Orthorhombic ScVW from first principles

This crystal was built from ZrVW (Imma) by replacing Zr by Sc.

How was it computed?
PBE: plane-wave DFT (VASP), gave the structure
PET-OMat-S: machine-learned potential, relaxed for itself

Computing times, on virtual CPUs of a shared server
Method | k-points | One run
PBE (VASP) | 9×9×9 | 3.4 min on 12 CPUs
PET-OMat-S | n/a | under 1 s on 1 CPU
One run is the wall time to compute the 6-atom cell from scratch, at fixed geometry with those k-points, plus any analysis of its bands, orbitals and charges, which differs between methods.

The density of states is a broadened average over interpolated bands, and can be 20% or more from the value at the Fermi level itself. Bulk ScVW was computed with parallel spins. At its relaxed geometry under PBE, one antiparallel start ends about 15 meV per magnetic atom higher, and no other order was tried.

Where are the atoms?
{"space_group": "Imma (No. 74)", "abc_angstrom": [5.32, 5.334, 7.491], "angles": [90, 90, 90], "sites": [["V", "4c", 0.25, 0.25, 0.25], ["Sc", "4e", 0, 0.25, 0.6262], ["W", "4a", 0, 0, 0]]}

What does the calculation predict?
Property | PBE | PET-OMat-S
Formation energy (eV/atom) | 0.110 | 0.111
Spin moment per atom (μB) | 0.29 | n/a
Volume per atom (Å³) | 17.71 | 17.75
Bulk modulus (GPa) | n/a | 123
Density of states at E_F (states/eV per atom) | 1.73 | n/a

It has no band gap in PBE, and the states at the Fermi level are mainly V d and Sc d. In ABINIT, PBE gives a spin moment per atom of 0.34 μB. Local-orbital LDA in the program SIESTA disagrees on the spin moment per atom, giving 0.00 μB. All-electron PBEsol in the program Elk has no result, as it failed a test of convergence.

What is known of its stability?
At 0 K, PET-OMat-S finds no imaginary vibration in a supercell of 48 atoms. In PBE it is unstable against its elements.